Computed properties of Ta2Nb4FeIr (Pm)

This crystal was modelled from V6FeIr (Pm-3) by replacing 33.3% of the V by Ta in an ordered pattern, then replacing V by Nb.

Method
The geometry is from PBEsol (420 eV cutoff) under symmetry constraints. Single-point runs followed with the hybrid HSE06. Values from the machine-learned potential MACE-MPA-0 and r2SCAN follow a separate relaxation.

Computing times, on virtual CPUs of a shared AMD EPYC server
Method | k-points | One run
PBEsol | 8×8×8 | 2.7 min on 1 CPU
r2SCAN | 8×8×8 | 2.5 min on 1 CPU
HSE06 | 7×7×7 | 1.8 min on 8 CPUs
MACE-MPA-0 | n/a | under 1 s on 1 CPU
One run is the wall time to compute the 8-atom cell from scratch, at fixed geometry with those k-points, plus any analysis of its bands, orbitals and charges, which differs between methods.

The properties listed below are for a state with no moment on Fe. HSE06 tends to make a metal's bands too wide and its moments too large, so a GGA is often nearer to measurement. The density of states is a broadened average over interpolated bands, and can be 20% or more from the value at the Fermi level itself.

Structure
{"space_group": "Pm (No. 6)", "abc_angstrom": [5.081, 5.049, 5.082], "angles": [90, 90.01, 90], "sites": [["Ta", "1b", 0.0002, 0.5, 0.7512], ["Nb", "1b", 0.0002, 0.5, 0.2479], ["Nb", "1a", 0.7525, 0, 0.5011], ["Ta", "1a", 0.2482, 0, 0.501], ["Nb", "2c", 0.499, 0.2477, 0.9998], ["Fe", "1a", 0.002, 0, 0.998], ["Ir", "1b", 0.4989, 0.5, 0.5011]]}

Stability
At 0 K, MACE-MPA-0 finds no imaginary vibration in a supercell of 64 atoms.

Properties
Formation energy (eV/atom): PBEsol gives −0.248, MACE-MPA-0 gives −0.207, r2SCAN gives −0.206
Volume per atom (Å³): PBEsol gives 16.29, MACE-MPA-0 gives 16.89, r2SCAN gives 16.61
Bulk modulus (GPa): MACE-MPA-0 gives 207
Density of states at E_F (states/eV per atom): PBEsol gives 0.65, HSE06 gives 0.37, r2SCAN gives 0.57

It has no band gap in PBEsol, and the states at the Fermi level are mainly Nb d and Fe d. It has none in HSE06 either.